Relaxed structures: CsIO3

In CsIO3, every Cs atom was replaced by Li, Na or Rb. Each began in the structure of CsIO3, and the atoms and the lattice relaxed within its symmetry.

NaIO3 (Pmn21), unstable to distortion according to a learned potential, relaxed in PBEsol (VASP):
{"group": "Pmn2_1", "cell": {"a": 5.652, "b": 4.255, "c": 7.108}, "sites": [["I", "2a", 0, 0.5186, 0.5035], ["Na", "2a", 0, 0.9987, 0.8812], ["O", "2a", 0, 0.9489, 0.5461], ["O", "4b", 0.2481, 0.4987, 0.8428]]}

NaIO3 (Pmn21), unstable to distortion according to a learned potential, relaxed in r2SCAN (VASP):
{"group": "Pmn2_1", "cell": {"a": 5.624, "b": 4.289, "c": 7.314}, "sites": [["I", "2a", 0, 0.5192, 0.5026], ["Na", "2a", 0, 0.9991, 0.8717], ["O", "2a", 0, 0.9395, 0.5465], ["O", "4b", 0.2495, 0.4991, 0.8478]]}

RbIO3 (Pmn21), relaxed in PBEsol (VASP) (doubtful):
{"group": "Pmn2_1", "cell": {"a": 6.31, "b": 4.449, "c": 6.351}, "sites": [["I", "2a", 0, 0.5211, 0.4885], ["O", "2a", 0, 0.9308, 0.5233], ["O", "4b", 0.2213, 0.4919, 0.3022], ["Rb", "2a", 0, 0.0028, 0.0001]]}

RbIO3 (Pmn21), relaxed in r2SCAN (VASP):
{"group": "Pmn2_1", "cell": {"a": 6.4, "b": 4.514, "c": 6.418}, "sites": [["I", "2a", 0, 0.5195, 0.4869], ["O", "2a", 0, 0.9191, 0.5201], ["O", "4b", 0.2165, 0.4868, 0.3055], ["Rb", "2a", 0, 0.0047, 0.9985]]}

RbIO3 (Pmn21), held on the lattice of CsIO3, relaxed in PBEsol (VASP):
{"group": "Pmn2_1", "cell": {"a": 6.525, "b": 4.584, "c": 6.532}, "sites": [["I", "2a", 0, 0.5255, 0.485], ["O", "2a", 0, 0.921, 0.5257], ["O", "4b", 0.2154, 0.4952, 0.3065], ["Rb", "2a", 0, 0.0031, 0.9927]]}

RbIO3 (Pmn21), held on the lattice of CsIO3, relaxed in r2SCAN (VASP):
{"group": "Pmn2_1", "cell": {"a": 6.63, "b": 4.667, "c": 6.615}, "sites": [["I", "2a", 0, 0.5246, 0.4833], ["O", "2a", 0, 0.9094, 0.5229], ["O", "4b", 0.2103, 0.4924, 0.3092], ["Rb", "2a", 0, 0.0052, 0.9918]]}
